Relaxed structures: BaSrTi2O6

Biaxial strain was applied to BaSrTi2O6 in the (100) plane. Positive strain is tensile. The atoms and the rest of the lattice relaxed, so that the only stress is the imposed one.

BaSrTi2O6 (P4/mmm), -0.75% biaxial strain in the (100) plane, relaxed in PBEsol (Quantum ESPRESSO):
{"group": "Pmmm", "cell": {"a": 3.907, "b": 3.957, "c": 7.81}, "sites": [["Ba", "1c", 0, 0, 0.5], ["O", "1f", 0.5, 0.5, 0], ["O", "1h", 0.5, 0.5, 0.5], ["O", "2r", 0, 0.5, 0.242], ["O", "2s", 0.5, 0, 0.2412], ["Sr", "1a", 0, 0, 0], ["Ti", "2t", 0.5, 0.5, 0.2453]]}

BaSrTi2O6 (P4/mmm), +0.75% biaxial strain in the (100) plane, relaxed in PBEsol (Quantum ESPRESSO):
{"group": "Pmmm", "cell": {"a": 3.917, "b": 3.966, "c": 7.928}, "sites": [["Ba", "1a", 0, 0, 0], ["O", "1f", 0.5, 0.5, 0], ["O", "1h", 0.5, 0.5, 0.5], ["O", "2r", 0, 0.5, 0.258], ["O", "2s", 0.5, 0, 0.2588], ["Sr", "1c", 0, 0, 0.5], ["Ti", "2t", 0.5, 0.5, 0.2551]]}

BaSrTi2O6 (P4/mmm), +1.5% biaxial strain in the (100) plane, relaxed in PBEsol (Quantum ESPRESSO):
{"group": "Pmmm", "cell": {"a": 3.899, "b": 3.996, "c": 7.987}, "sites": [["Ba", "1a", 0, 0, 0], ["O", "1f", 0.5, 0.5, 0], ["O", "1h", 0.5, 0.5, 0.5], ["O", "2r", 0, 0.5, 0.2576], ["O", "2s", 0.5, 0, 0.2591], ["Sr", "1c", 0, 0, 0.5], ["Ti", "2t", 0.5, 0.5, 0.2553]]}

BaSrTi2O6 (P4/mmm), +1.5% biaxial strain in the (100) plane, other dimensions held, relaxed in PBEsol (Quantum ESPRESSO):
{"group": "Pmmm", "cell": {"a": 3.937, "b": 3.996, "c": 7.987}, "sites": [["Ba", "1a", 0, 0, 0], ["O", "1f", 0.5, 0.5, 0], ["O", "1h", 0.5, 0.5, 0.5], ["O", "2r", 0, 0.5, 0.2579], ["O", "2s", 0.5, 0, 0.2588], ["Sr", "1c", 0, 0, 0.5], ["Ti", "2t", 0.5, 0.5, 0.2553]]}
